Relaxed structures: MnGa

In MnGa, every Mn atom was replaced by Cr or Co. Each began in the structure of MnGa, and the atoms and the lattice relaxed within its symmetry.

MnGa (P213), spin-polarized, relaxed in AM05 (VASP):
{"group": "P2_13", "cell": {"a": 4.699}, "sites": [["Ga", "4a", 0.0945, 0.5945, 0.9055], ["Mn", "4a", 0.1051, 0.1051, 0.1051]]}

MnGa (P213), spin-polarized, relaxed in r2SCAN+rVV10 (our DFT code):
{"group": "P2_13", "cell": {"a": 4.853}, "sites": [["Ga", "4a", 0.0937, 0.5937, 0.9063], ["Mn", "4a", 0.1005, 0.1005, 0.1005]]}

CrGa (P213), not the ground state, unstable to distortion according to a learned potential, relaxed in r2SCAN (our DFT code) (doubtful):
{"group": "P2_13", "cell": {"a": 4.728}, "sites": [["Cr", "4a", 0.1091, 0.1091, 0.1091], ["Ga", "4a", 0.0981, 0.5981, 0.9019]]}

CrGa (P213), not the ground state, unstable to distortion according to a learned potential, relaxed in r2SCAN+rVV10 (our DFT code) (doubtful):
{"group": "P2_13", "cell": {"a": 4.714}, "sites": [["Cr", "4a", 0.1089, 0.1089, 0.1089], ["Ga", "4a", 0.098, 0.598, 0.902]]}

CrGa (P213), not the ground state, unstable to distortion according to a learned potential, relaxed in HSE06 (our DFT code) (doubtful):
{"group": "P2_13", "cell": {"a": 4.712}, "sites": [["Cr", "4a", 0.1105, 0.1105, 0.1105], ["Ga", "4a", 0.0982, 0.5982, 0.9018]]}

CoGa (P213), spin-polarized, relaxed in r2SCAN (our DFT code):
{"group": "P2_13", "cell": {"a": 4.611}, "sites": [["Co", "4a", 0.1085, 0.1085, 0.1085], ["Ga", "4a", 0.0949, 0.5949, 0.9051]]}

CoGa (P213), spin-polarized, relaxed in PBEsol (our DFT code):
{"group": "P2_13", "cell": {"a": 4.571}, "sites": [["Co", "4a", 0.1074, 0.1074, 0.1074], ["Ga", "4a", 0.0933, 0.5933, 0.9067]]}

CoGa (P213), spin-polarized, relaxed in AM05 (VASP) (doubtful):
{"group": "P2_13", "cell": {"a": 4.561}, "sites": [["Co", "4a", 0.1067, 0.1067, 0.1067], ["Ga", "4a", 0.0932, 0.5932, 0.9068]]}

CoGa (P213), spin-polarized, relaxed in r2SCAN+rVV10 (our DFT code):
{"group": "P2_13", "cell": {"a": 4.594}, "sites": [["Co", "4a", 0.1082, 0.1082, 0.1082], ["Ga", "4a", 0.095, 0.595, 0.905]]}

CoGa (P213), spin-polarized, relaxed in HSE06 (our DFT code) (doubtful):
{"group": "P2_13", "cell": {"a": 4.763}, "sites": [["Co", "4a", 0.1037, 0.1037, 0.1037], ["Ga", "4a", 0.1021, 0.6021, 0.8979]]}
